Magnetic moments of Sr7Ni2MnO12 (C2)

The starting structure is that of Ca7CuPt2O12 (C2), with Pt replaced by Ni, Ca replaced by Sr, and Cu replaced by Mn.

VASP relaxed the atoms and the lattice in PBE+U, with PBE PAW potentials (O, Mn_pv, Ni_pv, Sr_sv), a 520 eV cutoff, Gaussian smearing of 0.05 eV, U = 3.9 eV on Mn d, U = 6.2 eV on Ni d and 4×4×3 k-points along the computed cell's own vectors. r2SCAN was run once at that geometry, with no U, from the same starting spins. The spins are collinear and spin–orbit coupling is left out, so no moment has an orbital part. An atom's moment is the part within a sphere round it, so the atoms' moments needn't add up to the cell's. In a test, such moments on V to Ni lay typically 0.2 to 0.4 μB from measured ordered moments. In a test, a search of spin orders like the one below ended with antiparallel spins for three in four known antiferromagnets, and with parallel ones for seven in eight ferromagnets.

Computing times, on virtual CPUs of a shared Intel Xeon server
Method | k-points | Work | Runs | Total CPU time
PBE+U (VASP) | 4×4×3 | 1 cell of 22 atoms, relaxed | 16 | 22 h
r2SCAN (VASP) | 4×4×3 | 1 cell of 22 atoms, fixed geometry | 1 | 86 min
A total includes any relaxation, mostly from another method's geometry, and further runs for band edges, spin states, other properties or references, whose cells and meshes can differ.

In a metal, r2SCAN tends to overstate moments. The PBE+U formation energy is against the pure elements, each relaxed by the same method but with no U on Mn or Ni. It includes the fitted corrections of Wang et al. (2021) that the Materials Project uses: −0.687 eV for each O, −1.668 eV for each Mn and −2.541 eV for each Ni. In a test on known compounds, such values lay typically 0.05 eV per atom from measured enthalpies, and over 0.18 in one case of ten. It doesn't show whether the crystal is stable against other compounds.

The crystal is monoclinic, C2 (No. 5), with a = 9.559 Å, b = 9.705 Å, c = 6.778 Å, β = 92.1°. These and the sites are of the conventional cell, and the computed one has 22 atoms.

Element | Site | Position | Spin moment in PBE+U (μB) | Spin moment in r2SCAN (μB)
O | 4c | 0.2010, 0.3091, 0.4613 | −0.08 | 0.00
O | 4c | 0.0712, 0.6501, 0.3154 | −0.14 | −0.01
O | 4c | 0.2573, 0.1826, 0.0292 | −0.12 | −0.01
O | 4c | 0.0499, 0.3403, 0.7764 | −0.04 | 0.03
O | 4c | 0.1349, 0.0767, 0.6726 | −0.10 | 0.00
O | 4c | 0.1514, 0.9125, 0.1846 | −0.14 | −0.05
Mn | 2b | 0, 0.2873, 1/2 | 3.86 | 3.69
Ni | 4c | 0.2412, 0.2438, 0.7449 | 1.23 | 0.61
Sr | 2a | 0, 0.1193, 0 | 0.00 | 0.00
Sr | 4c | 0.3114, 0.0704, 0.3714 | 0.00 | 0.00
Sr | 4c | 0.1830, 0.4340, 0.1277 | 0.00 | 0.00
Sr | 2b | 0, 0.8908, 1/2 | −0.01 | 0.00
Sr | 2a | 0, 0.7521, 0 | 0.01 | 0.00

Net spin moment of the 22-atom cell: PBE+U gives 5.00 μB, r2SCAN gives 5.00 μB
Formation energy: PBE+U gives −2.446 eV/atom
Volume: PBE+U gives 14.28 Å³ per atom

In PBE+U the state given has parallel spins, and no gap or one of under 0.1 eV. Its spins started with sizes of 5 μB on Mn and 3 μB on Ni. The crystal was first relaxed from a start with parallel spins, and two other patterns of signs were then tried at that geometry. The first state is the one given. The nearest other had antiparallel spins that don't cancel, with a net moment of 3.00 μB for this cell, and lay 5 meV per atom of Mn or Ni above it. So small a difference leaves the true order open. The relaxation kept the symmetry of the atoms and their starting spins. Any distortions of under 0.02 Å were then averaged out. r2SCAN reached another spin state than PBE+U did.